Relaxed structures: Cd3Hg4Te7

In Cd3Hg4Te7, one Hg atom in 8 (site 1 of 4) was replaced by Zn, Ga or In. All runs used one cell of 28 atoms, in which the atoms and the lattice relaxed.

Cd3Hg4Te7 (Cm), relaxed in r2SCAN:
{"group": "Cm", "cell": {"a": 33.14, "b": 4.648, "c": 6.563, "beta": 101.42}, "sites": [["Cd", "2a", 0.2858, 0, 0.2861], ["Cd", "2a", 0.4286, 0, 0.4283], ["Cd", "2a", 0.4999, 0.5, 0.0002], ["Hg", "2a", 0.0713, 0.5, 0.572], ["Hg", "2a", 0.1428, 0, 0.1439], ["Hg", "2a", 0.2144, 0.5, 0.7151], ["Hg", "2a", 0.3572, 0.5, 0.8567], ["Te", "2a", 0.0713, 0, 0.8219], ["Te", "2a", 0.1428, 0.5, 0.3935], ["Te", "2a", 0.2144, 0, 0.9652], ["Te", "2a", 0.2858, 0.5, 0.5343], ["Te", "2a", 0.3572, 0, 0.1074], ["Te", "2a", 0.4288, 0.5, 0.677], ["Te", "2a", 0.4998, 0, 0.2483]]}

Cd3Hg4Te7 (Cm), relaxed in PBEsol:
{"group": "Cm", "cell": {"a": 32.812, "b": 4.599, "c": 6.506, "beta": 101.44}, "sites": [["Cd", "2a", 0.0002, 0, 0.0002], ["Cd", "2a", 0.0714, 0.5, 0.5719], ["Cd", "2a", 0.2142, 0.5, 0.714], ["Hg", "2a", 0.1427, 0, 0.1431], ["Hg", "2a", 0.2856, 0, 0.2849], ["Hg", "2a", 0.3572, 0.5, 0.856], ["Hg", "2a", 0.4288, 0, 0.4282], ["Te", "2a", 0.0002, 0.5, 0.7518], ["Te", "2a", 0.0713, 0, 0.3233], ["Te", "2a", 0.1428, 0.5, 0.8926], ["Te", "2a", 0.2142, 0, 0.4656], ["Te", "2a", 0.2856, 0.5, 0.0345], ["Te", "2a", 0.3572, 0, 0.6059], ["Te", "2a", 0.4287, 0.5, 0.1778]]}

Cd3Hg4Te7 (Cm), relaxed in r2SCAN+D3(BJ):
{"group": "Cm", "cell": {"a": 32.935, "b": 4.619, "c": 6.522, "beta": 101.42}, "sites": [["Cd", "2a", 0.2858, 0, 0.2855], ["Cd", "2a", 0.4286, 0, 0.4288], ["Cd", "2a", 0.4999, 0.5, 0.9995], ["Hg", "2a", 0.0713, 0.5, 0.5706], ["Hg", "2a", 0.1428, 0, 0.1417], ["Hg", "2a", 0.2144, 0.5, 0.7136], ["Hg", "2a", 0.3572, 0.5, 0.8577], ["Te", "2a", 0.0713, 0, 0.3207], ["Te", "2a", 0.1428, 0.5, 0.8921], ["Te", "2a", 0.2144, 0, 0.4636], ["Te", "2a", 0.2858, 0.5, 0.0374], ["Te", "2a", 0.3572, 0, 0.6069], ["Te", "2a", 0.4288, 0.5, 0.1806], ["Te", "2a", 0.4998, 0, 0.7512]]}

Cd3Hg4Te7 (Cm), relaxed in r2SCANh:
{"group": "Cm", "cell": {"a": 33.059, "b": 4.632, "c": 6.546, "beta": 101.42}, "sites": [["Cd", "2a", 0.2857, 0, 0.2855], ["Cd", "2a", 0.4286, 0, 0.4288], ["Cd", "2a", 0.5, 0.5, 0.9996], ["Hg", "2a", 0.0715, 0.5, 0.5713], ["Hg", "2a", 0.1428, 0, 0.1424], ["Hg", "2a", 0.2142, 0.5, 0.7138], ["Hg", "2a", 0.3572, 0.5, 0.8577], ["Te", "2a", 0.0714, 0, 0.3211], ["Te", "2a", 0.1429, 0.5, 0.8926], ["Te", "2a", 0.2143, 0, 0.4638], ["Te", "2a", 0.2857, 0.5, 0.0364], ["Te", "2a", 0.3571, 0, 0.607], ["Te", "2a", 0.4287, 0.5, 0.1796], ["Te", "2a", 0.4999, 0, 0.7505]]}

Cd3Hg4Te7 (Cm), relaxed in HSE06:
{"group": "Cm", "cell": {"a": 33.138, "b": 4.643, "c": 6.562, "beta": 101.42}, "sites": [["Cd", "2a", 0, 0, 0.9997], ["Cd", "2a", 0.2857, 0, 0.2855], ["Cd", "2a", 0.4285, 0, 0.4287], ["Hg", "2a", 0.0715, 0.5, 0.5714], ["Hg", "2a", 0.1428, 0, 0.1424], ["Hg", "2a", 0.2142, 0.5, 0.7139], ["Hg", "2a", 0.3571, 0.5, 0.8576], ["Te", "2a", 0.0715, 0, 0.3215], ["Te", "2a", 0.1429, 0.5, 0.8928], ["Te", "2a", 0.2142, 0, 0.464], ["Te", "2a", 0.2857, 0.5, 0.0359], ["Te", "2a", 0.3571, 0, 0.6073], ["Te", "2a", 0.4286, 0.5, 0.1791], ["Te", "2a", 0.5, 0, 0.7502]]}

Zn substituting for Hg (site 1 of 4) in Cd3Hg4Te7 (Cm), 1 in 8, relaxed in r2SCAN:
28
Lattice="-1.2932 -4.6221 6.3971 1.2932 -4.6219 -6.3969 15.2016 2.311 6.3982" pbc="T T T"
Te 3.206 -4.508 -4.236
Zn 2.906 -2.312 -2.723
Te 0.481 -2.311 -1.603
Hg 11.942 -2.316 -0.915
Te 4.707 -2.311 -0.757
Cd 0.06 -4.617 0.015
Cd 0.046 -0.005 0.016
Te 9.33 -2.311 0.2
Hg 4.459 -4.618 0.9
Hg 4.47 -0.003 0.906
Te 13.928 -2.313 1.134
Cd 9.041 -4.616 1.816
Cd 9.08 -0.006 1.828
Te 1.912 -4.736 2.165
Cd 13.583 -4.619 2.738
Cd 13.678 -0.003 2.764
Te 6.441 -4.619 2.942
Te 6.465 -0.003 2.94
Hg 1.618 -2.31 3.647
Te 10.99 -4.622 3.869
Te 11.055 0 3.867
Hg 6.044 -6.935 4.543
Hg 6.161 -2.309 4.56
Te 15.515 -4.622 4.808
Hg 10.701 -2.307 5.485
Te 3.564 -2.311 5.707
Te 8.104 -2.311 6.629
Te 12.66 -2.308 7.545

Zn substituting for Hg (site 1 of 4) in Cd3Hg4Te7 (Cm), 1 in 8, relaxed in PBEsol:
28
Lattice="-1.2819 -4.5746 6.3428 1.2817 -4.5735 -6.342 15.0519 2.2868 6.3402" pbc="T T T"
Te 3.177 -4.466 -4.205
Zn 2.877 -2.288 -2.706
Te 0.473 -2.287 -1.589
Hg 11.832 -2.291 -0.909
Te 4.668 -2.287 -0.755
Cd 0.055 -4.567 0.016
Cd 0.043 -0.007 0.017
Te 9.244 -2.287 0.197
Hg 4.418 -4.568 0.89
Hg 4.428 -0.005 0.895
Te 13.791 -2.289 1.125
Cd 8.952 -4.568 1.801
Cd 8.99 -0.005 1.812
Te 1.894 -4.683 2.142
Cd 13.45 -4.571 2.714
Cd 13.543 -0.002 2.741
Te 6.377 -4.571 2.914
Te 6.4 -0.003 2.912
Hg 1.595 -2.286 3.615
Te 10.881 -4.574 3.835
Te 10.945 0 3.832
Hg 5.993 -6.863 4.507
Hg 6.097 -2.285 4.523
Te 15.36 -4.575 4.767
Hg 10.596 -2.283 5.438
Te 3.525 -2.287 5.655
Te 8.022 -2.287 6.57
Te 12.532 -2.285 7.48

Zn substituting for Hg (site 1 of 4) in Cd3Hg4Te7 (Cm), 1 in 8, relaxed in r2SCAN+D3(BJ):
28
Lattice="-1.2853 -4.5937 6.3568 1.2853 -4.5933 -6.3565 15.1082 2.2966 6.3578" pbc="T T T"
Te 3.186 -4.479 -4.209
Zn 2.888 -2.298 -2.707
Te 0.48 -2.297 -1.592
Hg 11.865 -2.302 -0.908
Te 4.676 -2.296 -0.751
Cd 0.061 -4.588 0.014
Cd 0.045 -0.006 0.016
Te 9.269 -2.296 0.198
Hg 4.43 -4.59 0.893
Hg 4.443 -0.003 0.901
Te 13.841 -2.299 1.126
Cd 8.983 -4.587 1.805
Cd 9.027 -0.006 1.818
Te 1.9 -4.709 2.152
Cd 13.499 -4.59 2.72
Cd 13.598 -0.003 2.749
Te 6.4 -4.591 2.922
Te 6.426 -0.002 2.921
Hg 1.609 -2.296 3.619
Te 10.921 -4.594 3.844
Te 10.99 0 3.843
Hg 6.001 -6.893 4.515
Hg 6.125 -2.295 4.532
Te 15.42 -4.594 4.777
Hg 10.638 -2.292 5.451
Te 3.542 -2.297 5.67
Te 8.056 -2.297 6.588
Te 12.584 -2.294 7.498

Zn substituting for Hg (site 1 of 4) in Cd3Hg4Te7 (Cm), 1 in 8, relaxed in r2SCANh:
28
Lattice="-1.2905 -4.6071 6.3826 1.2905 -4.607 -6.3825 15.1673 2.3035 6.3834" pbc="T T T"
Te 3.204 -4.499 -4.231
Zn 2.904 -2.305 -2.716
Hg 7.324 -2.306 -1.847
Te 0.479 -2.303 -1.603
Hg 11.915 -2.308 -0.912
Te 4.705 -2.303 -0.751
Cd 0.058 -4.602 0.014
Cd 0.046 -0.005 0.016
Te 9.311 -2.303 0.198
Hg 4.453 -4.603 0.901
Hg 4.463 -0.003 0.907
Te 13.895 -2.306 1.128
Cd 9.019 -4.602 1.813
Cd 9.056 -0.005 1.825
Te 1.913 -4.716 2.156
Cd 13.552 -4.605 2.732
Cd 13.642 -0.002 2.758
Te 6.425 -4.604 2.937
Te 6.447 -0.003 2.936
Hg 1.619 -2.303 3.639
Te 10.964 -4.607 3.862
Te 11.025 0 3.861
Hg 6.141 -2.302 4.551
Te 15.486 -4.607 4.792
Hg 10.673 -2.3 5.474
Te 3.554 -2.303 5.696
Te 8.082 -2.303 6.609
Te 12.627 -2.301 7.523

Zn substituting for Hg (site 1 of 4) in Cd3Hg4Te7 (Cm), 1 in 8, relaxed in HSE06:
28
Lattice="-1.2936 -4.6192 6.4008 1.2936 -4.6191 -6.4008 15.2064 2.3096 6.402" pbc="T T T"
Te 3.216 -4.521 -4.249
Zn 2.915 -2.31 -2.726
Hg 7.356 -2.311 -1.848
Te 0.322 -6.929 -1.596
Te 0.472 -2.309 -1.611
Hg 11.952 -2.313 -0.916
Te 4.73 -2.31 -0.749
Cd 0.054 -4.614 0.013
Cd 0.044 -0.005 0.015
Te 9.342 -2.31 0.2
Hg 4.471 -4.615 0.905
Hg 4.479 -0.004 0.909
Te 13.929 -2.312 1.131
Cd 9.042 -4.615 1.819
Cd 9.074 -0.004 1.829
Te 1.922 -4.718 2.155
Cd 13.587 -4.617 2.74
Cd 13.668 -0.002 2.764
Te 6.441 -4.616 2.95
Te 6.46 -0.003 2.948
Hg 1.622 -2.309 3.654
Te 10.992 -4.619 3.876
Te 11.046 0 3.875
Hg 6.152 -2.308 4.564
Hg 10.696 -2.306 5.489
Te 3.561 -2.309 5.714
Te 8.099 -2.309 6.624
Te 12.654 -2.307 7.542

Ga substituting for Hg (site 1 of 4) in Cd3Hg4Te7 (Cm), 1 in 8, relaxed in r2SCAN:
28
Lattice="-1.2897 -4.6571 6.3968 1.2924 -4.682 -6.4143 15.2365 2.3423 6.4235" pbc="T T T"
Te 3.233 -4.581 -4.266
Te 0.438 -2.333 -1.584
Hg 11.944 -2.35 -0.905
Te 4.714 -2.335 -0.768
Cd 0.025 -9.316 0.013
Cd 0.039 -4.699 0.019
Te 9.334 -2.328 0.219
Hg 4.545 -4.712 0.871
Te 13.944 -2.341 1.158
Cd 9.072 -4.658 1.819
Cd 9.125 -0.008 1.844
Te 1.941 -4.759 2.149
Cd 13.586 -4.666 2.746
Te 6.468 -4.647 2.955
Te 6.505 -0.01 2.963
Ga 1.603 -7.005 3.633
Hg 1.586 -2.331 3.635
Te 11.004 -4.664 3.894
Te 11.085 0.013 3.902
Hg 6.098 -7.009 4.503
Hg 6.199 -2.329 4.584
Te 15.521 -4.662 4.826
Hg 10.716 -2.325 5.485
Te 3.569 -2.329 5.683
Te 8.126 -2.318 6.666
Hg 3.267 -4.636 7.296
Te 12.678 -2.308 7.575
Cd 12.393 -4.66 9.144

Ga substituting for Hg (site 1 of 4) in Cd3Hg4Te7 (Cm), 1 in 8, relaxed in PBEsol:
28
Lattice="-1.2795 -4.6063 6.3406 1.282 -4.6278 -6.3557 15.0863 2.3148 6.3596" pbc="T T T"
Cd 1.296 -4.609 -6.327
Te 3.2 -4.554 -4.235
Ga 2.873 -2.323 -2.737
Te 0.424 -2.306 -1.569
Hg 11.832 -2.325 -0.909
Te 4.689 -2.305 -0.745
Cd 0.032 -4.64 0.019
Te 9.247 -2.303 0.21
Hg 4.487 -4.651 0.874
Te 13.803 -2.315 1.139
Cd 8.987 -4.607 1.797
Cd 9.035 -0.008 1.819
Te 1.92 -4.684 2.125
Cd 13.456 -4.614 2.712
Te 6.408 -4.6 2.924
Te 6.44 -0.006 2.926
Hg 1.573 -2.305 3.638
Te 10.9 -4.615 3.852
Te 10.974 0.01 3.856
Hg 6.038 -6.931 4.47
Hg 6.144 -2.302 4.527
Te 15.367 -4.611 4.779
Hg 10.609 -2.301 5.429
Te 3.546 -2.301 5.641
Te 8.043 -2.294 6.597
Hg 3.216 -4.583 7.237
Te 12.547 -2.286 7.499
Cd 12.269 -4.61 9.059

Ga substituting for Hg (site 1 of 4) in Cd3Hg4Te7 (Cm), 1 in 8, relaxed in r2SCAN+D3(BJ):
28
Lattice="-1.2807 -4.6285 6.3521 1.2842 -4.6571 -6.3721 15.1412 2.3296 6.3818" pbc="T T T"
Te 3.215 -4.553 -4.24
Te 0.436 -2.32 -1.571
Hg 11.861 -2.341 -0.897
Te 4.68 -2.321 -0.759
Cd 0.025 -9.264 0.008
Cd 0.042 -4.673 0.017
Te 9.268 -2.314 0.217
Hg 4.517 -4.687 0.863
Te 13.855 -2.328 1.149
Cd 9.015 -4.631 1.806
Cd 9.073 -0.009 1.835
Te 1.932 -4.73 2.134
Cd 13.5 -4.64 2.726
Te 6.427 -4.62 2.936
Te 6.467 -0.008 2.944
Ga 1.593 -6.964 3.606
Hg 1.578 -2.312 3.599
Te 10.934 -4.639 3.87
Te 11.02 0.013 3.878
Hg 6.048 -6.97 4.472
Hg 6.164 -2.315 4.554
Te 15.426 -4.635 4.791
Hg 10.652 -2.314 5.449
Te 3.548 -2.313 5.64
Te 8.078 -2.303 6.624
Hg 3.25 -4.606 7.245
Te 12.601 -2.293 7.525
Cd 12.321 -4.632 9.082

Ga substituting for Hg (site 1 of 4) in Cd3Hg4Te7 (Cm), 1 in 8, relaxed in HSE06:
28
Lattice="-1.2941 -4.6634 6.4184 1.2938 -4.6619 -6.4172 15.2472 2.331 6.4262" pbc="T T T"
Te 3.24 -4.589 -4.273
Te 0.432 -2.331 -1.599
Hg 11.971 -2.334 -0.904
Te 4.734 -2.332 -0.778
Cd 0.022 -9.307 0.028
Cd 0.026 -4.681 0.024
Te 9.369 -2.33 0.226
Hg 4.543 -4.681 0.884
Te 13.956 -2.339 1.16
Cd 9.075 -4.654 1.834
Cd 9.107 -0.008 1.844
Te 1.943 -4.736 2.145
Cd 13.601 -4.66 2.761
Te 6.468 -4.65 2.968
Te 6.488 -0.012 2.968
Ga 1.608 -6.995 3.638
Hg 1.603 -2.332 3.676
Te 11.014 -4.665 3.914
Te 11.068 0.003 3.912
Hg 6.122 -6.995 4.545
Hg 6.199 -2.33 4.586
Te 15.545 -4.664 4.838
Hg 10.713 -2.328 5.502
Te 3.578 -2.334 5.712
Te 8.125 -2.331 6.672
Hg 3.26 -4.648 7.309
Te 12.671 -2.323 7.583
Cd 12.373 -4.664 9.172

In substituting for Hg (site 1 of 4) in Cd3Hg4Te7 (Cm), 1 in 8, relaxed in r2SCAN:
28
Lattice="-1.2918 -4.6773 6.4412 1.2946 -4.7042 -6.4599 15.2847 2.3537 6.4734" pbc="T T T"
Te 3.252 -4.717 -4.395
Hg 11.996 -2.357 -0.918
Te 4.853 -2.344 -0.711
Te 9.401 -2.339 0.263
Hg 4.623 -4.737 0.882
Te 13.964 -2.349 1.183
Cd 9.113 -4.685 1.843
Cd 9.136 -0.001 1.86
Te 1.959 -4.668 2.062
Cd 13.622 -4.688 2.764
Te 6.511 -4.673 2.999
Te 6.528 -0.006 3.007
In 1.62 -7.037 3.632
Hg 1.588 -2.343 3.722
Te 11.041 -4.685 3.933
Te 11.073 0.011 3.943
Hg 6.222 -7.04 4.555
Hg 6.24 -2.343 4.615
Te 15.553 -4.681 4.864
Te 15.587 0.011 4.886
Hg 10.731 -2.341 5.522
Te 3.596 -2.335 5.728
Cd 15.259 -7.002 6.468
Cd 15.264 -2.368 6.477
Te 8.144 -2.327 6.73
Hg 3.332 -4.648 7.343
Te 12.681 -2.32 7.638
Cd 12.354 -4.678 9.191

In substituting for Hg (site 1 of 4) in Cd3Hg4Te7 (Cm), 1 in 8, relaxed in PBEsol:
28
Lattice="-1.2859 -4.6235 6.3816 1.2881 -4.6429 -6.3952 15.1451 2.3225 6.3965" pbc="T T T"
Te 3.226 -4.684 -4.36
Hg 11.896 -2.329 -0.919
Te 4.835 -2.312 -0.685
Te 9.325 -2.31 0.243
Hg 4.564 -4.669 0.892
Te 13.838 -2.32 1.158
Cd 9.039 -4.628 1.813
Te 1.945 -4.59 2.039
Cd 13.504 -4.632 2.727
Te 6.462 -4.623 2.961
Te 6.473 -0.004 2.96
In 1.606 -6.956 3.606
Hg 1.571 -2.315 3.711
Te 10.947 -4.633 3.881
Te 10.971 0.009 3.885
Hg 6.155 -6.958 4.517
Hg 6.173 -2.313 4.553
Te 15.414 -4.626 4.809
Te 15.433 0.009 4.826
Hg 10.63 -2.314 5.455
Te 3.567 -2.308 5.685
Cd 15.111 -6.922 6.397
Cd 15.121 -2.334 6.406
Te 8.064 -2.302 6.641
Hg 3.273 -4.593 7.29
Te 12.56 -2.297 7.547
Cd 7.769 -4.622 8.207
Cd 12.237 -4.623 9.095

In substituting for Hg (site 1 of 4) in Cd3Hg4Te7 (Cm), 1 in 8, relaxed in r2SCAN+D3(BJ):
28
Lattice="-1.2853 -4.6508 6.3926 1.2893 -4.6886 -6.4191 15.1627 2.3465 6.4201" pbc="T T T"
Te 3.232 -4.704 -4.366
Hg 11.901 -2.354 -0.925
Te 4.819 -2.332 -0.709
Te 9.325 -2.324 0.256
Hg 4.586 -4.715 0.861
Te 13.855 -2.336 1.167
Cd 9.038 -4.66 1.816
Te 1.946 -4.643 2.05
Cd 13.513 -4.666 2.73
Te 6.457 -4.65 2.973
Te 6.476 -0.006 2.983
In 1.605 -7.008 3.596
Hg 1.573 -2.333 3.693
Te 10.95 -4.663 3.897
Te 10.985 0.014 3.911
Hg 6.171 -7.012 4.505
Hg 6.194 -2.333 4.574
Te 15.429 -4.655 4.82
Te 15.464 0.016 4.846
Hg 10.648 -2.331 5.469
Te 3.569 -2.319 5.686
Cd 15.138 -6.968 6.407
Cd 15.146 -2.353 6.42
Te 8.08 -2.307 6.68
Hg 3.302 -4.624 7.28
Te 12.581 -2.301 7.578
Cd 7.779 -4.65 8.231
Cd 12.256 -4.65 9.113

In substituting for Hg (site 1 of 4) in Cd3Hg4Te7 (Cm), 1 in 8, relaxed in HSE06:
28
Lattice="-1.2984 -4.6807 6.4567 1.2978 -4.6766 -6.4537 15.3196 2.3381 6.4678" pbc="T T T"
Te 3.267 -4.699 -4.385
Hg 12.034 -2.336 -0.908
Te 4.871 -2.341 -0.713
Te 9.444 -2.34 0.258
Hg 4.619 -4.711 0.899
Te 14.001 -2.346 1.18
Cd 9.129 -4.675 1.856
Cd 9.139 -0.004 1.859
Te 1.965 -4.658 2.068
Cd 13.654 -4.677 2.781
Te 6.522 -4.669 3.001
Te 6.529 -0.011 3.002
In 1.622 -7.017 3.654
Hg 1.604 -2.34 3.738
Te 11.067 -4.68 3.947
Te 11.084 0.001 3.947
Hg 6.236 -7.016 4.584
Hg 6.244 -2.34 4.618
Te 15.603 -4.681 4.866
Te 15.622 -0.001 4.873
Hg 10.747 -2.34 5.539
Te 3.606 -2.342 5.74
Cd 15.296 -6.992 6.488
Cd 15.294 -2.368 6.483
Te 8.163 -2.342 6.724
Hg 3.329 -4.649 7.355
Te 12.702 -2.334 7.635
Cd 12.363 -4.681 9.211
